Relaxed structures from a DFT study of C on Ti's site in Pb2ZrTiO6 (R3m)

They can include metastable forms and reference structures, such as a clean host or a free molecule. Learned potentials proposed many of the starting structures, and made any amorphous part.

A periodic cell (36 O, 12 Pb, 6 Ti and 6 Zr atoms), relaxed in DD-RSH-CAM:
60
Lattice="5.7339 -6.621 -4.7477 -2.867 8.2762 -4.7477 5.7339 6.621 4.7477" pbc="T T T"
O 4.225 2.481 -7.647
Ti 2.866 1.655 -6.239
O 5.748 -1.652 -5.346
O 4.306 0.832 -5.337
O 2.913 3.302 -5.341
O 1.417 5.805 -5.304
O 4.321 5.79 -5.339
O 7.168 5.814 -5.313
Pb 5.706 3.276 -4.725
Pb -2.768 8.263 -4.737
Zr 5.709 -0.026 -3.873
Zr 2.874 4.982 -3.864
Zr 8.575 4.959 -3.87
O 4.18 -0.874 -2.878
O 7.235 -0.874 -2.89
O 5.769 1.729 -2.899
O 1.376 4.093 -2.886
O 4.393 4.057 -2.886
O 7.107 4.057 -2.865
O 2.936 6.718 -2.874
O 8.687 6.72 -2.892
O 4.283 9.032 -2.907
O 7.251 9.015 -2.876
O 1.563 9.059 -2.858
Pb 5.919 -3.347 -2.41
Pb 2.851 1.698 -2.385
Pb 8.444 1.654 -2.414
Pb -0.087 6.511 -2.421
Pb 5.664 6.771 -2.409
Ti 8.651 -1.651 -1.489
Ti 2.933 -1.647 -1.483
Ti -0.012 3.278 -1.492
Ti 5.719 3.355 -1.485
Ti 2.825 8.289 -1.485
O 2.833 0.001 -0.574
O 8.556 -0.009 -0.592
O 1.426 2.499 -0.587
O 4.297 2.49 -0.585
O 7.145 2.469 -0.582
O 10.053 2.495 -0.572
O 5.732 4.944 -0.565
O 7.205 7.441 -0.578
O 1.481 7.466 -0.55
O 4.327 7.471 -0.591
O 2.92 9.931 -0.573
O 4.317 12.428 -0.588
Pb 5.852 0.017 0.012
Pb 2.826 4.949 0.008
Pb 8.527 5.011 0.02
Pb 5.703 9.963 0.013
Zr 2.937 1.636 0.892
Zr 8.663 1.681 0.871
Zr 5.691 6.645 0.884
O 7.203 5.734 1.846
O 2.805 3.404 1.856
O 8.544 3.409 1.875
O 4.2 5.732 1.87
O 5.742 8.396 1.869
O 4.418 10.765 1.854
Pb 5.891 3.379 2.336

A periodic cell (1 C, 36 O, 12 Pb, 5 Ti and 6 Zr atoms), relaxed in HSE06:
60
Lattice="5.7339 -6.621 -4.7477 -2.867 8.2762 -4.7477 5.7339 6.621 4.7477" pbc="T T T"
Pb 2.941 1.632 -9.304
O 4.304 2.619 -7.715
Pb 3.104 4.562 -7.321
O 5.582 -1.539 -5.402
O 4.306 5.609 -5.359
O 1.402 5.749 -5.272
O 7.13 5.759 -5.329
O 1.763 1.035 -5.166
C 2.879 1.666 -5.197
O 2.902 2.955 -5.18
O 3.987 1.013 -5.146
Pb 5.693 3.237 -4.748
Zr 8.527 4.892 -3.957
Zr 5.734 -0.096 -3.859
Zr 2.868 5.045 -3.822
O 8.793 6.582 -2.995
O 4.308 9.005 -2.959
O 7.129 9.056 -3.03
O 4.153 -0.87 -2.883
O 7.184 -0.94 -2.885
O 5.763 1.681 -2.911
O 4.4 4.04 -2.905
O 7.113 3.985 -2.872
O 1.386 4.132 -2.854
O 3.001 6.707 -2.839
O 1.632 9.054 -2.819
Pb -0.337 6.447 -2.61
Pb 8.352 1.615 -2.51
Pb 5.809 7.07 -2.541
Pb 2.803 1.679 -2.288
Ti -0.042 3.3 -1.552
Ti 2.978 -1.667 -1.49
Ti 8.579 -1.736 -1.495
Ti 5.703 3.444 -1.524
Ti 2.842 8.257 -1.484
O 8.423 -0.08 -0.61
O 2.896 0.01 -0.553
O 7.069 2.42 -0.622
O 4.266 2.567 -0.594
O 9.982 2.579 -0.633
O 4.482 7.548 -0.614
O 3.01 9.905 -0.601
O 4.349 12.394 -0.623
O 1.389 2.646 -0.536
O 5.793 4.976 -0.542
O 1.531 7.488 -0.474
Pb 5.91 0.052 -0.075
Pb 2.795 4.858 -0.077
Pb 5.661 9.977 -0.083
Pb 8.519 5.048 -0.024
Zr 8.606 1.772 0.763
Zr 3.061 1.62 0.899
Zr 5.613 6.639 0.945
O 2.821 3.424 1.824
O 8.498 3.445 1.845
O 7.175 5.752 1.844
O 4.457 10.792 1.771
O 4.158 5.747 1.874
O 5.74 8.418 1.894
Pb 5.937 3.456 2.278

A periodic cell (1 C, 36 O, 12 Pb, 5 Ti and 6 Zr atoms), relaxed in DD-RSH-CAM:
60
Lattice="5.7339 -6.621 -4.7477 -2.867 8.2762 -4.7477 5.7339 6.621 4.7477" pbc="T T T"
Pb 2.939 1.629 -9.318
O 4.306 2.618 -7.755
Pb 3.13 4.534 -7.303
O 5.583 -1.543 -5.409
O 4.313 5.621 -5.348
O 1.411 5.756 -5.265
O 7.132 5.758 -5.344
O 1.767 1.044 -5.168
C 2.878 1.664 -5.197
O 2.907 2.941 -5.18
O 3.972 1.01 -5.145
Pb 5.676 3.215 -4.715
Zr 8.507 4.882 -3.957
Zr 5.735 -0.114 -3.849
Zr 2.869 5.059 -3.808
O 7.144 9.068 -3.061
O 8.794 6.585 -3.03
O 4.325 9.003 -2.971
O 7.184 -0.958 -2.89
O 4.154 -0.878 -2.883
O 5.757 1.671 -2.921
O 4.392 4.037 -2.898
O 7.089 3.982 -2.879
O 1.371 4.146 -2.872
O 3.014 6.717 -2.834
O 1.65 9.05 -2.813
Pb -0.361 6.437 -2.597
Pb 8.351 1.609 -2.484
Pb 5.808 7.109 -2.515
Pb 2.805 1.682 -2.283
Ti -0.047 3.303 -1.56
Ti 2.997 -1.668 -1.484
Ti 8.577 -1.741 -1.5
Ti 5.699 3.452 -1.516
Ti 2.834 8.255 -1.472
O 9.979 2.578 -0.651
O 8.417 -0.086 -0.629
O 2.905 0.01 -0.566
O 7.065 2.427 -0.63
O 1.382 2.649 -0.569
O 4.263 2.568 -0.596
O 4.473 7.548 -0.61
O 3.009 9.907 -0.606
O 4.367 12.392 -0.639
O 5.779 4.967 -0.535
O 1.542 7.491 -0.463
Pb 5.928 0.046 -0.058
Pb 2.795 4.841 -0.053
Pb 5.674 9.985 -0.053
Pb 8.509 5.066 0.003
Zr 8.615 1.793 0.76
Zr 3.089 1.606 0.905
Zr 5.6 6.644 0.95
O 2.815 3.411 1.825
O 8.507 3.457 1.841
O 7.169 5.764 1.833
O 4.452 10.802 1.765
O 4.152 5.739 1.868
O 5.718 8.424 1.887
Pb 5.947 3.464 2.298
